Relaxed structures: Rb2CdZnSb2

In Rb2CdZnSb2, every Sb atom was replaced by P, As or Bi. Each began in the structure of Rb2CdZnSb2, and the atoms and the lattice relaxed within its symmetry.

Rb2CdZnSb2 (P-6m2), relaxed in PBEsol (VASP):
{"group": "P-6m2", "cell": {"a": 4.684, "c": 10.989}, "sites": [["Cd", "1c", "1/3", "2/3", 0], ["Rb", "2g", 0, 0, 0.2533], ["Sb", "1d", "1/3", "2/3", 0.5], ["Sb", "1e", "2/3", "1/3", 0], ["Zn", "1f", "2/3", "1/3", 0.5]]}

Rb2CdZnSb2 (P-6m2), relaxed in LDA (GPAW):
{"group": "P-6m2", "cell": {"a": 4.606, "c": 10.682}, "sites": [["Cd", "1c", "1/3", "2/3", 0], ["Rb", "2g", 0, 0, 0.2527], ["Sb", "1d", "1/3", "2/3", 0.5], ["Sb", "1e", "2/3", "1/3", 0], ["Zn", "1f", "2/3", "1/3", 0.5]]}

Rb2CdZnSb2 (P-6m2), relaxed in BEEF-vdW (VASP):
{"group": "P-6m2", "cell": {"a": 4.835, "c": 11.366}, "sites": [["Cd", "1c", "1/3", "2/3", 0], ["Rb", "2g", 0, 0, 0.2545], ["Sb", "1d", "1/3", "2/3", 0.5], ["Sb", "1e", "2/3", "1/3", 0], ["Zn", "1f", "2/3", "1/3", 0.5]]}

Rb2CdZnSb2 (P-6m2), relaxed in LAK (VASP):
{"group": "P-6m2", "cell": {"a": 4.814, "c": 11.271}, "sites": [["Cd", "1c", "1/3", "2/3", 0], ["Rb", "2g", 0, 0, 0.252], ["Sb", "1d", "1/3", "2/3", 0.5], ["Sb", "1e", "2/3", "1/3", 0], ["Zn", "1f", "2/3", "1/3", 0.5]]}

Rb2CdZnSb2 (P-6m2), relaxed in HSE06 (VASP):
{"group": "P-6m2", "cell": {"a": 4.727, "c": 11.249}, "sites": [["Cd", "1c", "1/3", "2/3", 0], ["Rb", "2g", 0, 0, 0.2517], ["Sb", "1d", "1/3", "2/3", 0.5], ["Sb", "1e", "2/3", "1/3", 0], ["Zn", "1f", "2/3", "1/3", 0.5]]}

Rb2CdZnSb2 (P-6m2), relaxed in PBEsol0 (VASP):
{"group": "P-6m2", "cell": {"a": 4.662, "c": 11.026}, "sites": [["Cd", "1c", "1/3", "2/3", 0], ["Rb", "2g", 0, 0, 0.2517], ["Sb", "1d", "1/3", "2/3", 0.5], ["Sb", "1e", "2/3", "1/3", 0], ["Zn", "1f", "2/3", "1/3", 0.5]]}

Rb2CdZnP2 (P-6m2), relaxed in PBEsol (VASP):
{"group": "P-6m2", "cell": {"a": 4.241, "c": 10.63}, "sites": [["Cd", "1c", "1/3", "2/3", 0], ["P", "1d", "1/3", "2/3", 0.5], ["P", "1e", "2/3", "1/3", 0], ["Rb", "2g", 0, 0, 0.2528], ["Zn", "1f", "2/3", "1/3", 0.5]]}

Rb2CdZnP2 (P-6m2), relaxed in LDA (GPAW):
{"group": "P-6m2", "cell": {"a": 4.183, "c": 10.406}, "sites": [["Cd", "1c", "1/3", "2/3", 0], ["P", "1d", "1/3", "2/3", 0.5], ["P", "1e", "2/3", "1/3", 0], ["Rb", "2g", 0, 0, 0.2528], ["Zn", "1f", "2/3", "1/3", 0.5]]}

Rb2CdZnP2 (P-6m2), relaxed in BEEF-vdW (VASP):
{"group": "P-6m2", "cell": {"a": 4.35, "c": 10.972}, "sites": [["Cd", "1c", "1/3", "2/3", 0], ["P", "1d", "1/3", "2/3", 0.5], ["P", "1e", "2/3", "1/3", 0], ["Rb", "2g", 0, 0, 0.2532], ["Zn", "1f", "2/3", "1/3", 0.5]]}

Rb2CdZnP2 (P-6m2), relaxed in HSE06 (VASP):
{"group": "P-6m2", "cell": {"a": 4.286, "c": 10.831}, "sites": [["Cd", "1c", "1/3", "2/3", 0], ["P", "1d", "1/3", "2/3", 0.5], ["P", "1e", "2/3", "1/3", 0], ["Rb", "2g", 0, 0, 0.2526], ["Zn", "1f", "2/3", "1/3", 0.5]]}

Rb2CdZnP2 (P-6m2), relaxed in PBEsol0 (VASP):
{"group": "P-6m2", "cell": {"a": 4.232, "c": 10.627}, "sites": [["Cd", "1c", "1/3", "2/3", 0], ["P", "1d", "1/3", "2/3", 0.5], ["P", "1e", "2/3", "1/3", 0], ["Rb", "2g", 0, 0, 0.2526], ["Zn", "1f", "2/3", "1/3", 0.5]]}

Rb2CdZnAs2 (P-6m2), relaxed in PBEsol (VASP):
{"group": "P-6m2", "cell": {"a": 4.396, "c": 10.743}, "sites": [["As", "1d", "1/3", "2/3", 0.5], ["As", "1e", "2/3", "1/3", 0], ["Cd", "1c", "1/3", "2/3", 0], ["Rb", "2g", 0, 0, 0.255], ["Zn", "1f", "2/3", "1/3", 0.5]]}

Rb2CdZnAs2 (P-6m2), relaxed in LDA (GPAW):
{"group": "P-6m2", "cell": {"a": 4.329, "c": 10.486}, "sites": [["As", "1d", "1/3", "2/3", 0.5], ["As", "1e", "2/3", "1/3", 0], ["Cd", "1c", "1/3", "2/3", 0], ["Rb", "2g", 0, 0, 0.2542], ["Zn", "1f", "2/3", "1/3", 0.5]]}

Rb2CdZnAs2 (P-6m2), relaxed in BEEF-vdW (VASP):
{"group": "P-6m2", "cell": {"a": 4.531, "c": 11.113}, "sites": [["As", "1d", "1/3", "2/3", 0.5], ["As", "1e", "2/3", "1/3", 0], ["Cd", "1c", "1/3", "2/3", 0], ["Rb", "2g", 0, 0, 0.2551], ["Zn", "1f", "2/3", "1/3", 0.5]]}

Rb2CdZnAs2 (P-6m2), relaxed in HSE06 (VASP):
{"group": "P-6m2", "cell": {"a": 4.428, "c": 10.942}, "sites": [["As", "1d", "1/3", "2/3", 0.5], ["As", "1e", "2/3", "1/3", 0], ["Cd", "1c", "1/3", "2/3", 0], ["Rb", "2g", 0, 0, 0.2518], ["Zn", "1f", "2/3", "1/3", 0.5]]}

Rb2CdZnAs2 (P-6m2), relaxed in PBEsol0 (VASP):
{"group": "P-6m2", "cell": {"a": 4.37, "c": 10.737}, "sites": [["As", "1d", "1/3", "2/3", 0.5], ["As", "1e", "2/3", "1/3", 0], ["Cd", "1c", "1/3", "2/3", 0], ["Rb", "2g", 0, 0, 0.2522], ["Zn", "1f", "2/3", "1/3", 0.5]]}

Rb2CdZnBi2 (P-6m2), relaxed in PBEsol (VASP):
{"group": "P-6m2", "cell": {"a": 4.828, "c": 11.085}, "sites": [["Bi", "1d", "1/3", "2/3", 0.5], ["Bi", "1e", "2/3", "1/3", 0], ["Cd", "1c", "1/3", "2/3", 0], ["Rb", "2g", 0, 0, 0.2545], ["Zn", "1f", "2/3", "1/3", 0.5]]}

Rb2CdZnBi2 (P-6m2), relaxed in LDA (GPAW):
{"group": "P-6m2", "cell": {"a": 4.748, "c": 10.767}, "sites": [["Bi", "1d", "1/3", "2/3", 0.5], ["Bi", "1e", "2/3", "1/3", 0], ["Cd", "1c", "1/3", "2/3", 0], ["Rb", "2g", 0, 0, 0.2544], ["Zn", "1f", "2/3", "1/3", 0.5]]}

Rb2CdZnBi2 (P-6m2), relaxed in BEEF-vdW (VASP):
{"group": "P-6m2", "cell": {"a": 5.008, "c": 11.488}, "sites": [["Bi", "1d", "1/3", "2/3", 0.5], ["Bi", "1e", "2/3", "1/3", 0], ["Cd", "1c", "1/3", "2/3", 0], ["Rb", "2g", 0, 0, 0.2543], ["Zn", "1f", "2/3", "1/3", 0.5]]}

Rb2CdZnBi2 (P-6m2), relaxed in LAK (VASP):
{"group": "P-6m2", "cell": {"a": 4.982, "c": 11.397}, "sites": [["Bi", "1d", "1/3", "2/3", 0.5], ["Bi", "1e", "2/3", "1/3", 0], ["Cd", "1c", "1/3", "2/3", 0], ["Rb", "2g", 0, 0, 0.2547], ["Zn", "1f", "2/3", "1/3", 0.5]]}

Rb2CdZnBi2 (P-6m2), relaxed in PBEsol0 (VASP):
{"group": "P-6m2", "cell": {"a": 4.809, "c": 11.151}, "sites": [["Bi", "1d", "1/3", "2/3", 0.5], ["Bi", "1e", "2/3", "1/3", 0], ["Cd", "1c", "1/3", "2/3", 0], ["Rb", "2g", 0, 0, 0.2562], ["Zn", "1f", "2/3", "1/3", 0.5]]}

Rb2CdZnBi2 (P-6m2), held on the lattice of Rb2CdZnSb2, relaxed in r2SCAN (VASP):
{"group": "P-6m2", "cell": {"a": 4.718, "c": 11.136}, "sites": [["Bi", "1d", "1/3", "2/3", 0.5], ["Bi", "1e", "2/3", "1/3", 0], ["Cd", "1c", "1/3", "2/3", 0], ["Rb", "2g", 0, 0, 0.2541], ["Zn", "1f", "2/3", "1/3", 0.5]]}

Rb2CdZnBi2 (P-6m2), held on the lattice of Rb2CdZnSb2, relaxed in PBEsol (VASP):
{"group": "P-6m2", "cell": {"a": 4.684, "c": 10.989}, "sites": [["Bi", "1d", "1/3", "2/3", 0.5], ["Bi", "1e", "2/3", "1/3", 0], ["Cd", "1c", "1/3", "2/3", 0], ["Rb", "2g", 0, 0, 0.2545], ["Zn", "1f", "2/3", "1/3", 0.5]]}

Rb2CdZnBi2 (P-6m2), held on the lattice of Rb2CdZnSb2, relaxed in LDA (GPAW):
{"group": "P-6m2", "cell": {"a": 4.606, "c": 10.682}, "sites": [["Bi", "1d", "1/3", "2/3", 0.5], ["Bi", "1e", "2/3", "1/3", 0], ["Cd", "1c", "1/3", "2/3", 0], ["Rb", "2g", 0, 0, 0.2541], ["Zn", "1f", "2/3", "1/3", 0.5]]}

Rb2CdZnBi2 (P-6m2), held on the lattice of Rb2CdZnSb2, relaxed in BEEF-vdW (VASP):
{"group": "P-6m2", "cell": {"a": 4.835, "c": 11.366}, "sites": [["Bi", "1d", "1/3", "2/3", 0.5], ["Bi", "1e", "2/3", "1/3", 0], ["Cd", "1c", "1/3", "2/3", 0], ["Rb", "2g", 0, 0, 0.2543], ["Zn", "1f", "2/3", "1/3", 0.5]]}

Rb2CdZnBi2 (P-6m2), held on the lattice of Rb2CdZnSb2, relaxed in HSE06 (VASP):
{"group": "P-6m2", "cell": {"a": 4.727, "c": 11.25}, "sites": [["Bi", "1d", "1/3", "2/3", 0.5], ["Bi", "1e", "2/3", "1/3", 0], ["Cd", "1c", "1/3", "2/3", 0], ["Rb", "2g", 0, 0, 0.2536], ["Zn", "1f", "2/3", "1/3", 0.5]]}
